Computed properties of LiInW2O8 (P2)

This crystal was built from CuInW2O8 (P2; itself made from ZnWO4 by substitution) by replacing Cu by Li.

We optimised the atoms and lattice with plane-wave PBEsol in VASP, keeping the symmetry. We then ran the hybrid HSE06 (VASP) and r2SCAN (VASP) on the result. For comparison we relaxed it with the machine-learned potential PET-OMAD-S+D3(BJ).

Computing times, on virtual CPUs of a shared server
Method | k-points | One run
PBEsol (VASP) | 5×4×5 | 4.1 min on 2 CPUs
r2SCAN (VASP) | 5×4×5 | 13 min on 4 CPUs
HSE06 (VASP) | 3×2×3 | 11 min on 6 CPUs
PET-OMAD-S+D3(BJ) | n/a | 1.1 s on 1 CPU
One run is the wall time to compute the 12-atom cell from scratch, at fixed geometry with those k-points, plus any analysis of its bands, orbitals and charges, which differs between methods.

The HSE06 k-mesh misses a band edge, which was reached by a step of 0.12 eV along the PBEsol bands. Spin-orbit coupling is left out of the properties listed below, though the crystal holds W.

Monoclinic, P2 (No. 3), with a = 4.817 Å, b = 5.813 Å, c = 4.973 Å, β = 90.9°
O 2e (0.218, 0.102, 0.185), 2e (0.203, 0.897, 0.690), 2e (0.249, 0.366, 0.645), 2e (0.253, 0.624, 0.148)
Li 1d (1/2, 0.705, 1/2)
In 1c (1/2, 0.335, 0)
W 1b (0, 0.167, 1/2), 1a (0, 0.816, 0)

Li has 6 O at 2.06 to 2.43 Å; In has 6 O at 2.13 to 2.19 Å; W has 6 O at 1.80 to 2.17 Å.

Property | Method and value
Band gap (eV) | PBEsol gives 3.03, HSE06 gives 4.54, r2SCAN gives 3.51
Formation energy (eV/atom) | PBEsol gives −2.145
Volume per atom (Å³) | PBEsol gives 11.60, PET-OMAD-S+D3(BJ) gives 11.35
Bulk modulus (GPa) | PET-OMAD-S+D3(BJ) gives 117

In PBEsol the gap is indirect; the valence edge is mainly O p.

A sample of this composition has been made, with a cell that fits C2/c (Asiri Naidu et al., 2011).

At 0 K, PET-OMAD-S+D3(BJ) finds no imaginary vibration in a supercell of 48 atoms.